SnTaF6 (Fm-3m)

SnTaF6 was modelled from FeNbF6 (P-1) by replacing Nb by Ta, then replacing Fe by Sn.

We optimised the atoms and lattice with plane-wave r2SCAN in our DFT code, keeping the symmetry. For comparison we relaxed it with PBEsol (our DFT code) and the machine-learned potential PET-OMat-S.

Computing times, on virtual CPUs of a shared AMD EPYC server
Method | k-points | One run
r2SCAN (our DFT code) | 9×9×9 | 36 s on 1 CPU
PBEsol (our DFT code) | 9×9×9 | 22 s on 1 CPU
mBEEF (VASP) | 9×9×9 | not given
r2SCAN+rVV10 (our DFT code) | 9×9×9 | 40 s on 2 CPUs
PET-OMat-S | n/a | under 1 s on 1 CPU
One run is the wall time to compute the 8-atom cell from scratch, at fixed geometry with those k-points, plus any analysis of its bands, orbitals and charges, which differs between methods.

The density of states is a broadened average over interpolated bands, and can be 20% or more from the value at the Fermi level itself.

The crystal is cubic, Fm-3m (No. 225), with a = 8.800 Å. Its sites are F 24e (0, 0, 0.277); Sn 4a (0, 0, 0); Ta 4b (0, 0, 1/2).

Formation energy (eV/atom): r2SCAN gives −2.803, PBEsol gives −2.647
Volume per atom (Å³): r2SCAN gives 21.30, PBEsol gives 21.25, PET-OMat-S gives 21.84
Bulk modulus (GPa): PET-OMat-S gives 45
Density of states at E_F (states/eV per atom): r2SCAN gives 1.56, PBEsol gives 1.42
Highest phonon at Γ (cm⁻¹): r2SCAN gives 493, PBEsol gives 493, PET-OMat-S gives 520

It has no band gap in r2SCAN, and the states at the Fermi level are mainly Ta d. The hybrid HSE06 in our DFT code has no result, as its electronic state failed the program's own checks. The hybrid HSE06 in the program VASP has no result, as it failed a test of convergence.

At 0 K, r2SCAN finds a vibration that is very soft or unstable.